Relaxed structures: Cs2Se

In Cs2Se, every Se atom was replaced by S or Te. Each began in the structure of Cs2Se, and the atoms and the lattice relaxed within its symmetry.

Cs2Se (P63/mmc), unstable to distortion according to a learned potential, relaxed in PBEsol (GPAW):
{"group": "P6_3/mmc", "cell": {"a": 5.928, "c": 7.8}, "sites": [["Cs", "2a", 0, 0, 0], ["Cs", "2d", "1/3", "2/3", 0.75], ["Se", "2c", "1/3", "2/3", 0.25]]}

Cs2Te (P63/mmc), unstable to distortion according to a learned potential, relaxed in PBEsol (GPAW):
{"group": "P6_3/mmc", "cell": {"a": 6.276, "c": 8.096}, "sites": [["Cs", "2a", 0, 0, 0], ["Cs", "2d", "1/3", "2/3", 0.75], ["Te", "2c", "1/3", "2/3", 0.25]]}

Cs2S (P63/mmc), held on the lattice of Cs2Se, relaxed in PBEsol (GPAW):
{"group": "P6_3/mmc", "cell": {"a": 5.928, "c": 7.8}, "sites": [["Cs", "2a", 0, 0, 0], ["Cs", "2d", "1/3", "2/3", 0.75], ["S", "2c", "1/3", "2/3", 0.25]]}
